FeIn2SnO6 (R3)

This crystal was modelled from NiIn2SnO6 (R3) by replacing Ni by Fe.

How was it computed?
r2SCAN: meta-GGA DFT, gave the structure
PBEsol: plane-wave DFT, relaxed for itself
SevenNet-l3i5: machine-learned potential, relaxed for itself

Computing times, on virtual CPUs of a shared AMD EPYC server
Method | k-points | One run
r2SCAN | 7×7×7 | 3.1 min on 1 CPU
PBEsol | 7×7×7 | 1.9 min on 1 CPU
r2SCAN+rVV10 | 7×7×7 | 1.9 min on 1 CPU
SevenNet-l3i5 | n/a | under 1 s on 1 CPU
One run is the wall time to compute the 10-atom cell from scratch, at fixed geometry with those k-points, plus any analysis of its bands, orbitals and charges, which differs between methods.

r2SCAN often misses the gap of magnetic compounds like this one. The density of states is a broadened average over interpolated bands, and can be 20% or more from the value at the Fermi level itself. Bulk FeIn2SnO6 was computed with parallel spins. At its relaxed geometry under PBEsol, the lower of two antiparallel starts ends about 20 meV per magnetic atom higher, and no other order was tried. A review of the runs doubts the band gap, density of states and spin moment per atom from r2SCAN and r2SCAN+rVV10, as the run may have ended in a false, metastable or unconverged electronic or spin state.

Where are the atoms?
The crystal is trigonal, R3 (No. 146, hexagonal axes), with a = 5.419 Å, c = 14.337 Å. Its sites are O 9b (0.0307, 0.6511, 0.2672), 9b (0.0204, 0.3106, 0.1020); Fe 3a (0, 0, 0.9958); In 3a (0, 0, 0.2122), 3a (0, 0, 0.7136); Sn 3a (0, 0, 0.5010).

What does the calculation predict?
Formation energy (eV/atom): r2SCAN gives −1.680, PBEsol gives −1.470
Spin moment per atom (μB): r2SCAN gives 0.41, PBEsol gives 0.42
Volume per atom (Å³): r2SCAN gives 12.15, PBEsol gives 12.12, SevenNet-l3i5 gives 12.66
Bulk modulus (GPa): SevenNet-l3i5 gives 136
Density of states at E_F (states/eV per atom): r2SCAN gives 0.48, PBEsol gives 0.48

It has no band gap in r2SCAN, and the states at the Fermi level are mainly Fe d. The hybrid HSE06 in a DFT program has no result, as its electronic state failed the program's own checks. The hybrid HSE12 in a DFT program has no result, as its electronic state failed the program's own checks.

What is known of its stability?
At 0 K, SevenNet-l3i5 finds no imaginary vibration in a supercell of 80 atoms.